Relaxed structures: PtGeS

In PtGeS, every S atom was replaced by O or Te. Each began in the structure of PtGeS, and the atoms and the lattice relaxed within its symmetry.

PtGeS (Pca21), relaxed in r2SCAN (VASP):
{"group": "Pca2_1", "cell": {"a": 5.896, "b": 5.936, "c": 5.868}, "sites": [["Ge", "4a", 0.1131, 0.1317, 0.3866], ["Pt", "4a", 0.0029, 0.2501, 0.0001], ["S", "4a", 0.1136, 0.6369, 0.111]]}

PtGeO (Pca21), relaxed in PBEsol (VASP):
{"group": "Pca2_1", "cell": {"a": 5.477, "b": 5.515, "c": 5.45}, "sites": [["Ge", "4a", 0.0941, 0.1514, 0.4073], ["O", "4a", 0.1, 0.6422, 0.0936], ["Pt", "4a", 0.0057, 0.7361, 0.4969]]}

PtGeTe (Pca21), relaxed in PBEsol (VASP):
{"group": "Pca2_1", "cell": {"a": 6.251, "b": 6.285, "c": 6.239}, "sites": [["Ge", "4a", 0.1271, 0.1163, 0.3728], ["Pt", "4a", 0.0144, 0.2323, 0.0057], ["Te", "4a", 0.1198, 0.6367, 0.1191]]}
